Relaxed structures: Sn3Ge3STe5

In Sn3Ge3STe5, every Ge atom was replaced by Cd or Pb. Each began in the structure of Sn3Ge3STe5, and the atoms and the lattice relaxed within its symmetry.

Sn3Ge3STe5 (Cm), relaxed in r2SCAN (VASP):
{"group": "Cm", "cell": {"a": 22.385, "b": 4.272, "c": 7.862, "beta": 108.51}, "sites": [["Ge", "2a", 0.1683, 0, 0.4921], ["Ge", "2a", 0.333, 0, 0.9782], ["Ge", "2a", 0.4997, 0, 0.4937], ["S", "2a", 0.0856, 0, 0.8013], ["Sn", "2a", 0.0074, 0, 0.9936], ["Sn", "2a", 0.1544, 0.5, 0.9744], ["Sn", "2a", 0.3319, 0.5, 0.4967], ["Te", "2a", 0.0907, 0.5, 0.3084], ["Te", "2a", 0.2464, 0, 0.2799], ["Te", "2a", 0.2569, 0.5, 0.7902], ["Te", "2a", 0.4196, 0, 0.7851], ["Te", "2a", 0.4272, 0.5, 0.2956]]}

Sn3Ge3STe5 (Cm), relaxed in WC (SIESTA):
{"group": "Cm", "cell": {"a": 22.252, "b": 4.276, "c": 7.505, "beta": 109.38}, "sites": [["Ge", "2a", 0.0041, 0.5, 0.5164], ["Ge", "2a", 0.1694, 0, 0.5168], ["Ge", "2a", 0.3364, 0, 0.0073], ["S", "2a", 0.081, 0, 0.759], ["Sn", "2a", 0.0088, 0, 0.9975], ["Sn", "2a", 0.153, 0.5, 0.9664], ["Sn", "2a", 0.3314, 0.5, 0.4924], ["Te", "2a", 0.0914, 0.5, 0.3115], ["Te", "2a", 0.2422, 0, 0.2636], ["Te", "2a", 0.2576, 0.5, 0.7911], ["Te", "2a", 0.4184, 0, 0.7809], ["Te", "2a", 0.4274, 0.5, 0.2861]]}

Sn3Cd3STe5 (Cm), unstable to distortion according to a learned potential, relaxed in r2SCAN (VASP):
{"group": "Cm", "cell": {"a": 22.591, "b": 4.323, "c": 7.569, "beta": 106.92}, "sites": [["Cd", "2a", 0.0119, 0.5, 0.4799], ["Cd", "2a", 0.1795, 0, 0.861], ["Cd", "2a", 0.3434, 0, 0.6622], ["S", "2a", 0.0675, 0, 0.3661], ["Sn", "2a", 0.0093, 0, 0.0109], ["Sn", "2a", 0.161, 0.5, 0.3391], ["Sn", "2a", 0.3361, 0.5, 0.1684], ["Te", "2a", 0.0869, 0.5, 0.8684], ["Te", "2a", 0.2457, 0, 0.2586], ["Te", "2a", 0.247, 0.5, 0.7253], ["Te", "2a", 0.4151, 0, 0.0614], ["Te", "2a", 0.4176, 0.5, 0.5517]]}

Sn3Cd3STe5 (Cm), unstable to distortion according to a learned potential, relaxed in WC (SIESTA):
{"group": "Cm", "cell": {"a": 22.079, "b": 4.308, "c": 7.406, "beta": 109.28}, "sites": [["Cd", "2a", 0.0073, 0.5, 0.4748], ["Cd", "2a", 0.1692, 0, 0.7936], ["Cd", "2a", 0.3386, 0, 0.6346], ["S", "2a", 0.0815, 0, 0.4222], ["Sn", "2a", 0.0083, 0, 0.0085], ["Sn", "2a", 0.1547, 0.5, 0.3341], ["Sn", "2a", 0.3312, 0.5, 0.1689], ["Te", "2a", 0.0896, 0.5, 0.8797], ["Te", "2a", 0.2425, 0, 0.2395], ["Te", "2a", 0.2555, 0.5, 0.7373], ["Te", "2a", 0.4184, 0, 0.0757], ["Te", "2a", 0.4242, 0.5, 0.5841]]}

Sn3Pb3STe5 (Cm), relaxed in WC (SIESTA):
{"group": "Cm", "cell": {"a": 23.111, "b": 4.464, "c": 7.722, "beta": 109.51}, "sites": [["Pb", "2a", 0.013, 0.5, 0.4763], ["Pb", "2a", 0.163, 0, 0.7951], ["Pb", "2a", 0.3381, 0, 0.6433], ["S", "2a", 0.0866, 0, 0.3943], ["Sn", "2a", 0.0033, 0, 0.007], ["Sn", "2a", 0.1625, 0.5, 0.3284], ["Sn", "2a", 0.3329, 0.5, 0.1624], ["Te", "2a", 0.0826, 0.5, 0.9164], ["Te", "2a", 0.2437, 0, 0.2316], ["Te", "2a", 0.2535, 0.5, 0.7444], ["Te", "2a", 0.4148, 0, 0.0755], ["Te", "2a", 0.4272, 0.5, 0.5784]]}

Sn3Cd3STe5 (Cm), held on the lattice of Sn3Ge3STe5, relaxed in PBEsol (GPAW):
{"group": "Cm", "cell": {"a": 22.101, "b": 4.239, "c": 7.458, "beta": 109.41}, "sites": [["Cd", "2a", 0.0078, 0.5, 0.5375], ["Cd", "2a", 0.1671, 0, 0.5432], ["Cd", "2a", 0.3379, 0, 0.0372], ["S", "2a", 0.0831, 0, 0.7507], ["Sn", "2a", 0.0069, 0, 0.0105], ["Sn", "2a", 0.1562, 0.5, 0.9805], ["Sn", "2a", 0.3316, 0.5, 0.4975], ["Te", "2a", 0.0888, 0.5, 0.2952], ["Te", "2a", 0.2451, 0, 0.2467], ["Te", "2a", 0.2535, 0.5, 0.7673], ["Te", "2a", 0.4201, 0, 0.7602], ["Te", "2a", 0.423, 0.5, 0.2624]]}

Sn3Cd3STe5 (Cm), held on the lattice of Sn3Ge3STe5, relaxed in WC (SIESTA):
{"group": "Cm", "cell": {"a": 22.251, "b": 4.276, "c": 7.506, "beta": 109.38}, "sites": [["Cd", "2a", 0.008, 0.5, 0.5409], ["Cd", "2a", 0.1685, 0, 0.5455], ["Cd", "2a", 0.3382, 0, 0.043], ["S", "2a", 0.0819, 0, 0.7401], ["Sn", "2a", 0.0078, 0, 0.0096], ["Sn", "2a", 0.1549, 0.5, 0.9759], ["Sn", "2a", 0.3312, 0.5, 0.4942], ["Te", "2a", 0.0896, 0.5, 0.2998], ["Te", "2a", 0.2429, 0, 0.2454], ["Te", "2a", 0.2552, 0.5, 0.7723], ["Te", "2a", 0.4191, 0, 0.7598], ["Te", "2a", 0.4238, 0.5, 0.2626]]}
